Li3Te4NbO12 (P1)

This crystal was built from Li3Te4VO12 (P1) by replacing V by Nb.

Method
VASP relaxed the cell in PBE, with PBE PAW potentials (Li_sv, O, Nb_sv, Te), a 520 eV cutoff, Gaussian smearing of 0.02 eV. That geometry also served for the hybrid HSE06 (VASP).

Computing times, on virtual CPUs of a shared server
Method | k-points | One run
PBE (VASP) | 4×4×3 | 4.9 min on 2 CPUs
HSE06 (VASP) | 2×2×2 | 6.5 min on 8 CPUs
One run is the wall time to compute the 20-atom cell from scratch, at fixed geometry with those k-points, plus any analysis of its bands, orbitals and charges, which differs between methods.

Spin-orbit coupling is left out of the properties listed below, though the crystal holds Te.

Structure
The crystal is triclinic (P1). Its primitive cell in POSCAR format:
Li3Te4NbO12
1.0
5.678 -0.1534 -0.025
-0.8434 6.5257 -0.0129
-0.2927 -0.8356 7.9384
Li O Nb Te
3 12 1 4
Direct
0.4543 0.0331 0.7611
0.0131 0.4034 0.7847
0.4674 0.0447 0.2549
0.3289 0.2406 0.4071
0.1094 0.044 0.7631
0.2923 0.9031 0.054
0.2245 0.6113 0.4104
0.8591 0.6507 0.8798
0.3599 0.5074 0.7404
0.764 0.5112 0.2302
0.1318 0.3043 0.0802
0.907 0.2978 0.5496
0.6573 0.2539 0.8909
0.8243 0.0777 0.2732
0.6172 0.9026 0.5826
0.0026 0.3659 0.2879
0.0034 0.9712 0.9823
0.4873 0.507 0.515
0.926 0.0044 0.5181
0.5703 0.5064 0.9642

Properties
Property | Method and value
Band gap (eV) | PBE gives 3.01, HSE06 gives 4.17
Formation energy (eV/atom) | PBE gives −1.578
Volume per atom (Å³) | PBE gives 14.65
Harmonic-mean hole mass (m_e) | PBE gives 2.38

In PBE the gap is indirect; the valence edge is mainly O p; the conduction edge is mainly Te p, Nb d and O p. The machine-learned potential PET-OMAD-S+D3(BJ) has no result, as it relaxes the crystal to another structure.